Relaxed structures: Zr2VN3

One point defect at a time was put into Zr2VN3: V vacancy; Zr-on-V antisite. The perfect cell has 24 atoms. Its lattice was held, and the atoms relaxed.

A neutral V vacancy in Zr2VN3 (P-3m1), 24-atom cell, spin-polarized, relaxed in PBEsol (VASP) (doubtful):
{"group": "P-3m1", "cell": {"a": 6.272, "c": 7.526}, "sites": [["N", "1b", 0, 0, 0.5], ["N", "2d", "1/3", "2/3", 0.1471], ["N", "3f", 0, 0.5, 0.5], ["N", "6i", 0.1729, 0.3458, 0.848], ["V", "3e", 0, 0.5, 0], ["Zr", "2d", "1/3", "2/3", 0.6699], ["Zr", "6i", 0.1642, 0.3284, 0.3099]]}

A neutral Zr-on-V antisite in Zr2VN3 (P-3m1), 24-atom cell, relaxed in PBEsol (VASP) (doubtful):
{"group": "P-3m1", "cell": {"a": 6.272, "c": 7.526}, "sites": [["N", "1b", 0, 0, 0.5], ["N", "2d", "1/3", "2/3", 0.1471], ["N", "3f", 0, 0.5, 0.5], ["N", "6i", 0.1709, 0.3419, 0.8461], ["V", "3e", 0, 0.5, 0], ["Zr", "1a", 0, 0, 0], ["Zr", "2d", "1/3", "2/3", 0.6789], ["Zr", "6i", 0.1685, 0.3369, 0.3245]]}
